Relaxed structures: Ga2S3

In Ga2S3, one Ga atom in 12 (site 4 of 4) was replaced by Zn or Ge. All runs used one cell of 30 atoms, in which the atoms and the lattice relaxed.

Ga2S3 (Cm), relaxed in CAM-B3LYP:
{"group": "Cm", "cell": {"a": 16.403, "b": 3.703, "c": 9.085, "beta": 114.71}, "sites": [["Ga", "2a", 0.2059, 0.5, 0.3151], ["Ga", "2a", 0.3588, 0, 0.1859], ["Ga", "2a", 0.4357, 0.5, 0.5765], ["Ga", "2a", 0.4995, 0.5, 0.0004], ["S", "2a", 0.0527, 0, 0.8169], ["S", "2a", 0.1123, 0, 0.2616], ["S", "2a", 0.2656, 0.5, 0.1223], ["S", "2a", 0.2996, 0.5, 0.571], ["S", "2a", 0.4098, 0, 0.9863], ["S", "2a", 0.4653, 0, 0.4421]]}

Zn substituting for Ga (site 4 of 4) in Ga2S3 (Cm), 1 in 12, spin-polarized, relaxed in r2SCAN:
30
Lattice="-3.8182 0 8.2088 -8.1601 -5.4424 0.0279 8.1601 -5.4424 -0.0279" pbc="T T T"
S 1.459 -9.068 0.149
S 1.459 -1.817 0.149
S 1.437 -5.442 0.202
S 6.584 -5.442 1.441
S -1.606 -7.316 1.458
S -1.606 -3.568 1.458
S 1.6 -7.261 3.497
Ga -0.633 -7.21 3.486
Ga -8.755 -5.442 3.519
S -6.531 -5.442 3.51
Ga -0.633 -3.674 3.486
S 1.6 -3.623 3.497
S -1.662 -5.442 4.546
S -1.615 -9.072 4.58
S -1.615 -1.813 4.58
Ga 2.148 -7.27 5.644
Ga -5.948 -5.442 5.644
Ga 2.148 -3.615 5.644
S -4.578 -7.26 6.008
S 3.544 -5.442 5.984
S -4.578 -3.625 6.008
Ga -0.767 -9.045 6.684
Zn -0.814 -5.442 6.676
Ga -0.767 -1.839 6.684
S 0.527 -7.275 7.246
S -7.639 -5.442 7.24
S 0.527 -3.61 7.246
Ga -3.78 -7.224 8.191
Ga -11.938 -5.442 8.191
Ga -3.78 -3.661 8.191

Zn substituting for Ga (site 4 of 4) in Ga2S3 (Cm), 1 in 12, spin-polarized, relaxed in PBEsol:
30
Lattice="-3.7948 0 8.1297 -8.0903 -5.394 0.0369 8.0903 -5.394 -0.0369" pbc="T T T"
S 1.471 -8.988 0.199
S 1.453 -5.394 0.242
S 1.471 -1.8 0.199
S -1.637 -7.257 1.423
S 6.481 -5.394 1.397
S -1.637 -3.531 1.423
S 1.578 -7.196 3.428
Ga -0.654 -7.146 3.448
S -6.483 -5.394 3.449
Ga -0.654 -3.642 3.448
S 1.578 -3.592 3.428
Ga -8.705 -5.394 3.489
S -1.649 -8.991 4.541
S -1.697 -5.394 4.516
S -1.649 -1.797 4.541
Ga 2.13 -7.204 5.575
Ga -5.897 -5.394 5.586
Ga 2.13 -3.584 5.575
S -4.501 -7.198 5.917
S 3.553 -5.394 5.881
S -4.501 -3.59 5.917
Ga -0.762 -8.963 6.628
Zn -0.809 -5.394 6.616
Ga -0.762 -1.825 6.628
S 0.539 -7.201 7.204
S -7.551 -5.394 7.209
S 0.539 -3.587 7.204
Ga -3.754 -7.16 8.113
Ga -11.843 -5.394 8.122
Ga -3.754 -3.628 8.113

Ge substituting for Ga (site 4 of 4) in Ga2S3 (Cm), 1 in 12, spin-polarized, relaxed in r2SCAN:
30
Lattice="-3.7392 0 8.1558 -8.0647 -5.5702 -0.0063 8.0647 -5.5702 0.0063" pbc="T T T"
Ga 8.051 -5.57 0.009
S 1.417 -9.295 0.177
S 1.423 -5.57 0.188
S 1.417 -1.846 0.177
S -1.607 -7.433 1.456
S 6.445 -5.57 1.49
S -1.607 -3.707 1.456
Ga -0.595 -7.427 3.441
Ga -8.638 -5.57 3.443
S -6.424 -5.57 3.444
Ga -0.595 -3.713 3.441
S 1.616 -7.414 3.481
S 1.616 -3.726 3.481
S -1.673 -5.57 4.471
S -1.581 -9.289 4.555
S -1.581 -1.852 4.555
Ga 2.195 -7.459 5.596
Ga -5.851 -5.57 5.558
Ga 2.195 -3.682 5.596
S -4.478 -7.417 5.952
S 3.515 -5.57 5.998
S -4.478 -3.724 5.952
Ge -0.691 -5.57 6.637
Ga -0.755 -9.315 6.652
Ga -0.755 -1.825 6.652
S -7.519 -5.57 7.185
S 0.595 -7.571 7.271
S 0.595 -3.57 7.271
Ga -3.732 -7.439 8.14
Ga -3.732 -3.701 8.14
